BaSr3Hf4O12 (Pm)

This crystal was modelled from SrHfO3 (Pnma) by replacing 25% of the Sr by Ba in an ordered pattern.

The DFT code relaxed the cell in r2SCAN, with the DFT code's soft PAW datasets, plane waves to 500 eV, Gaussian smearing of 0.02 eV. That geometry also served for the hybrid HSE06. A copy was also relaxed with PBEsol.

Computing times, on virtual CPUs of a shared AMD EPYC server
Method | k-points | One run
r2SCAN | 4×3×4 | 2.2 min on 1 CPU
PBEsol | 4×3×4 | 68 s on 1 CPU
HSE06 | 2×2×2 | 88 s on 1 CPU
DD-RSH-CAM | 2×2×2 | 2 min on 1 CPU
One run is the wall time to compute the 20-atom cell from scratch, at fixed geometry with those k-points, plus any analysis of its bands, orbitals and charges, which differs between methods. One run of DD-RSH-CAM leaves out the run for its permittivity.

A static permittivity above about 25 can be sensitive to the pseudopotentials for Ba and Hf. Programs then differ by 10 to 40%, and two that agree can share an error.

The crystal is monoclinic (Pm). Its primitive cell in extended XYZ format, in Å:
20
Lattice="5.823 0 -0.0126 0 8.2106 0 -0.0125 0 5.8179" pbc="T T T"
O 2.941 2.053 3.265
O 2.875 6.158 2.542
O 0.151 6.158 0.385
O 5.672 2.053 5.555
O 1.301 4.359 4.214
O 4.48 3.971 1.558
O 1.624 3.813 1.279
O 4.236 4.426 4.474
O 4.236 7.89 4.474
O 1.624 0.292 1.279
O 4.48 0.134 1.558
O 1.301 7.957 4.214
Ba 0.045 2.053 2.887
Sr 5.699 6.158 2.923
Sr 2.804 6.158 5.809
Sr 3.027 2.053 0.023
Hf 0.006 8.188 0.004
Hf 2.894 8.191 2.901
Hf 2.894 4.125 2.901
Hf 0.006 4.128 0.004

At 0 K, r2SCAN finds no imaginary vibration at the zone centre.

Band gap (eV): r2SCAN gives 4.60, HSE06 gives 5.61, PBEsol gives 4.01
Formation energy (eV/atom): r2SCAN gives −3.644, PBEsol gives −3.418
Volume per atom (Å³): r2SCAN gives 13.91, PBEsol gives 13.72
Mean static permittivity: r2SCAN gives 33.6, PBEsol gives 34.9

In r2SCAN the gap is nearly direct; the valence edge is mainly O p; the conduction edge is mainly Hf d. The hybrid DD-RSH-CAM in a DFT program disagrees on the band gap, giving 7.02 eV.